Crystal record: MgScAlS4 (Imma)

This crystal was built from MgScInS4 (Imma) by replacing In by Al.

Structure relaxed by r2SCAN in our DFT code. Also run on that structure: the hybrid HSE06 (our DFT code).

Computing times, on virtual CPUs of a shared AMD EPYC server
Method | k-points | One run
r2SCAN (our DFT code) | 4×4×4 | 51 s on 1 CPU
r2SCAN+rVV10 (our DFT code) | 4×4×4 | 28 s on 6 CPUs
HSE06 (our DFT code) | 3×3×3 | 57 s on 1 CPU
DD-RSH-CAM (our DFT code) | 3×3×3 | 1.8 min on 1 CPU
One run is the wall time to compute the 14-atom cell from scratch, at fixed geometry with those k-points, plus any analysis of its bands, orbitals and charges, which differs between methods. One run of DD-RSH-CAM (our DFT code) leaves out the run for its permittivity.

The formation energy's elemental references include the S8 molecule. For the thermal conductivity, force constants were fitted to randomly displaced supercells, with k-meshes of their own, for the phonons' Boltzmann equation with three-phonon, four-phonon and isotope scattering. The crystal is perfect, ordered and at its 0 K volume, and conduction and scattering by electrons are left out. With r2SCAN or PBEsol, half of about 90 measured crystals came within a fifth and nine in ten within a factor of 2, not counting the softest and most anharmonic, for which no value is given. Heat that tunnels between modes is added, by Wigner's formula. A random alloy can conduct several times less than an ordered one, and tens of times less if its masses differ widely. A learned potential lacks long-range dipole forces, and is typically 10 to 25% from DFT.

The crystal is orthorhombic (Imma). Its primitive cell in extended XYZ format, in Å:
14
Lattice="-3.6598 3.6756 5.1997 3.6598 -3.6756 5.1997 3.6598 3.6756 -5.1997" pbc="T T T"
Mg 1.83 -1.838 2.6
Mg 1.83 1.838 -2.6
S 0 3.719 2.563
S 3.66 -0.043 2.637
S 3.66 3.632 -2.637
S 0 0.043 7.837
S 1.812 5.513 0.002
S 1.847 -1.838 5.198
S 1.847 1.838 5.202
S 1.812 1.838 -0.002
Sc 0 3.676 0
Sc 0 0 0
Al 3.66 1.838 1.374
Al 0 1.838 3.826

Property | r2SCAN | HSE06
Band gap (eV) | 1.48 | 2.09
Formation energy (eV/atom) | −1.730 | n/a
Volume per atom (Å³) | 19.98 | n/a
Mean lattice thermal conductivity at 300 K (W/(m K)) | 11.8 | n/a

In r2SCAN the gap is direct; the valence edge is mainly S p; the conduction edge is mainly Sc d and Al s. LDA in the program VASP disagrees on the band gap, giving 0.90 eV. Local-orbital LDA in the program CP2K disagrees on the band gap, giving 0.93 eV.

At 0 K, r2SCAN finds no imaginary vibration at the zone centre.